Computed properties of ZrRh2Ni (P4/mmm)

This crystal was modelled from TiRh2Ni (P4/mmm) by replacing Ti by Zr.

Method
Structure relaxed by r2SCAN in our DFT code. Also run on that structure: LDA+SOC (VASP). Relaxed separately: the hybrid HSE06 (our DFT code) and PBEsol (our DFT code).

Computing times, on virtual CPUs of a shared Intel Xeon server
Method | k-points | One run
r2SCAN (our DFT code) | 9×9×10 | 61 s on 1 CPU
PBEsol (our DFT code) | 9×9×10 | 40 s on 1 CPU
LDA+SOC (VASP) | 9×9×10 | not given
r2SCAN+rVV10 (our DFT code) | 9×9×10 | 31 s on 1 CPU
HSE06 (our DFT code) | 7×7×8 | 75 s on 2 CPUs
RPA@r2SCAN (VASP) | n/a | not given
One run is the wall time to compute the 4-atom cell from scratch, at fixed geometry with those k-points, plus any analysis of its bands, orbitals and charges, which differs between methods. The RPA's time for a cell covers about twenty starts of its program, on the primitive cell and several k-meshes, which count as one run.

The properties listed below are for a state with no moment on Ni. The Fermi velocity is from interpolated bands, which at times puts it 10 to 20% too low. HSE06 tends to make a metal's bands too wide and its moments too large, so a GGA is often nearer to measurement. The density of states is a broadened average over interpolated bands, and can be 20% or more from the value at the Fermi level itself.

Structure
Tetragonal, P4/mmm (No. 123), with a = 3.928 Å, c = 3.745 Å
Zr 1a (0, 0, 0)
Ni 1c (1/2, 1/2, 0)
Rh 2e (0, 1/2, 1/2)

Properties
Property | Method and value
Formation energy (eV/atom) | r2SCAN gives −0.641, HSE06 gives −0.725, PBEsol gives −0.622
Volume per atom (Å³) | r2SCAN gives 14.45, HSE06 gives 14.30, PBEsol gives 14.19
Bulk modulus (GPa) | HSE06 gives 218, PBEsol gives 221
Density of states at E_F (states/eV per atom) | r2SCAN gives 1.02, HSE06 gives 0.74, PBEsol gives 1.07, LDA+SOC gives 1.11
Shear modulus (GPa) | HSE06 gives 106, PBEsol gives 108
Debye temperature from elasticity (K) | HSE06 gives 439, PBEsol gives 442
Highest phonon at Γ (cm⁻¹) | r2SCAN gives 230, HSE06 gives 237, PBEsol gives 233
Mean Fermi velocity (10⁵ m/s) | r2SCAN gives 3.2, HSE06 gives 4.2, PBEsol gives 3.1

It has no band gap in r2SCAN, and the states at the Fermi level are mainly Rh d and Ni d. It has none in HSE06 either. The machine-learned potential SevenNet-l3i5 disagrees on the shear modulus, giving 61 GPa.

Stability
At 0 K, r2SCAN finds no imaginary vibration at the zone centre. The RPA's numerical error is about 5 meV per atom in a crystal with a clear gap and 15 in one without, or at times three times that, so it doesn't resolve smaller differences. Its formation energies count from magnetic elements whose own energies can be 0.1 to 0.2 eV per atom off. In RPA@r2SCAN (VASP), at the r2SCAN geometry, this crystal's formation energy from the elements is −0.617 eV/atom.